Cs3Ag2Cl (P4/mmm)

Cs3Ag2Cl was built from Cs3Au2I (P4/mmm) by replacing Au by Ag, then replacing I by Cl.

Our DFT code relaxed the cell in HSE06, with our DFT code's soft PAW datasets, plane waves to 420 eV, Gaussian smearing of 0.02 eV. That geometry also served for SCAN (GPAW). A copy was also relaxed with r2SCAN (our DFT code) and the machine-learned potential SevenNet-l3i5.

Computing times, on virtual CPUs of a shared AMD EPYC server
Method | k-points | One run
HSE06 (our DFT code) | 6×6×2 | 48 s on 2 CPUs
r2SCAN (our DFT code) | 6×6×2 | 28 s on 1 CPU
SCAN (GPAW) | 6×6×2 | not given
TASK (VASP) | 6×6×2 | not given
SCAN0 (VASP) | 4×4×1 | not given
SevenNet-l3i5 | n/a | under 1 s on 1 CPU
One run is the wall time to compute the 6-atom cell from scratch, at fixed geometry with those k-points, plus any analysis of its bands, orbitals and charges, which differs between methods.

The crystal is tetragonal, P4/mmm (No. 123), with a = 4.370 Å, c = 13.613 Å. Its sites are Cl 1d (1/2, 1/2, 1/2); Cs 1a (0, 0, 0), 2g (0, 0, 0.3511); Ag 2h (1/2, 1/2, 0.1717).

Band gap (eV): HSE06 gives 0.34, r2SCAN gives 0.43, SCAN gives 0.60
Formation energy (eV/atom): HSE06 gives −0.603, r2SCAN gives −0.671, SevenNet-l3i5 gives −0.569
Volume per atom (Å³): HSE06 gives 43.33, r2SCAN gives 40.63, SevenNet-l3i5 gives 43.13
Bulk modulus (GPa): SevenNet-l3i5 gives 11
Harmonic-mean hole mass (m_e): r2SCAN gives 0.21
Shear modulus (GPa): SevenNet-l3i5 gives 4
Debye temperature from elasticity (K): SevenNet-l3i5 gives 95
Highest TO phonon at Γ (cm⁻¹): HSE06 gives 99, r2SCAN gives 110, SevenNet-l3i5 gives 86

In HSE06 the gap is indirect. TASK in the program VASP disagrees on the band gap, giving 1.56 eV. SCAN0 typically makes a semiconductor's gap 0.7 eV too wide. The hybrid SCAN0 in the program VASP disagrees on the band gap, giving 1.23 eV.

At 0 K, HSE06 finds no imaginary vibration at the zone centre, though SevenNet-l3i5 finds a vibration that is very soft or unstable.